Computed properties of SnGeN2 (P21/c)

This crystal was modelled from ZnGeN2 (P21/c) by replacing Zn by Sn.

Method
We optimised the atoms and lattice with plane-wave PBE in GPAW, keeping the symmetry. We then ran the hybrid PBE0 (VASP) on the result. For comparison we relaxed it with the machine-learned potential SevenNet-0.

Computing times, on virtual CPUs of a shared server
Method | k-points | One run
PBE (GPAW) | 5×4×5 | 3.7 min on 8 CPUs
LAK (VASP) | 5×4×5 | not given
PBE0 (VASP) | 3×2×3 | not given
SevenNet-0 | n/a | under 1 s on 1 CPU
One run is the wall time to compute the 16-atom cell from scratch, at fixed geometry with those k-points, plus any analysis of its bands, orbitals and charges, which differs between methods.

An atom moved by 1.1 Å as the cell relaxed, so its bonds may not be those that it was built with. The cell's proportions changed by 55% as it relaxed. The PBE0 k-mesh misses a band edge, which was reached by a step of 0.21 eV along the PBE bands. In PBE, the valence edge lies off the points of symmetry and was only roughly located, which at times puts the hole mass 10% or more off.

Structure
data_SnGeN2
_symmetry_space_group_name_H-M 'P21/c'
_symmetry_Int_Tables_number 14
_cell_length_a 7.96
_cell_length_b 6.419
_cell_length_c 5.538
_cell_angle_alpha 90
_cell_angle_beta 105.41
_cell_angle_gamma 90
loop_
_atom_site_label
_atom_site_fract_x
_atom_site_fract_y
_atom_site_fract_z
N1 0.1394 0.3794 0.4845
N2 0.8052 0.3572 0.0151
Sn1 0.3109 0.3844 0.2183
Ge1 0.1129 0.8603 0.1406

Sn has 3 N at 2.15 to 2.34 Å; Ge has 4 N at 1.84 to 1.95 Å.

Stability
At 0 K, SevenNet-0 finds no imaginary vibration in a supercell of 64 atoms. In PBE it is unstable against its elements.

Properties
Property | Method and value
Band gap (eV) | PBE gives 1.17, PBE0 gives 2.52
Formation energy (eV/atom) | PBE gives 0.129, SevenNet-0 gives 0.068
Volume per atom (Å³) | PBE gives 17.05, SevenNet-0 gives 16.74
Bulk modulus (GPa) | SevenNet-0 gives 34
Harmonic-mean hole mass (m_e) | PBE gives 0.69

In PBE the gap is indirect; the valence edge is mainly Sn s, N p and Sn p.